Li2FeS3 (C2/m)

This crystal was modelled from Li2FeO3 (C2/m) by replacing O by S.

Method
The geometry is from PBEsol (VASP, 520 eV cutoff) under symmetry constraints. Single-point runs followed with PBE+U (GPAW; U = 4.0 eV on Fe 3d).

Computing times, on virtual CPUs of a shared server
Method | k-points | One run
PBEsol (VASP) | 6×6×6 | not given
PBE+U (GPAW) | 6×6×6 | 5.1 min on 8 CPUs
HSE06 (VASP) | 4×4×3 | not given
One run is the wall time to compute the 12-atom cell from scratch, at fixed geometry with those k-points, plus any analysis of its bands, orbitals and charges, which differs between methods.

The density of states is a broadened average over interpolated bands, and can be 20% or more from the value at the Fermi level itself. The formation energy's elemental references include the S8 molecule. Bulk Li2FeS3 was computed with parallel spins. At its relaxed geometry under PBEsol, one antiparallel start ends about 30 meV per magnetic atom higher, and no other order was tried.

Structure
The crystal is monoclinic, C2/m (No. 12), with a = 5.946 Å, b = 10.335 Å, c = 6.104 Å, β = 109.3°. Its sites are Li 2c (0, 0, 1/2), 2b (0, 1/2, 0), 4h (0, 0.3468, 1/2); S 4i (0.206, 0, 0.218), 8j (0.260, 0.3139, 0.219); Fe 4g (0, 0.1682, 0).

Properties
Formation energy (eV/atom): PBEsol gives −0.826
Spin moment per atom (μB): PBEsol gives 0.33, PBE+U gives 0.67
Volume per atom (Å³): PBEsol gives 14.75
Density of states within 0.4 eV of E_F (states/eV per atom): PBEsol gives 0.54, PBE+U gives 0.30

It has no band gap in PBEsol, and the states at the Fermi level are mainly Fe d.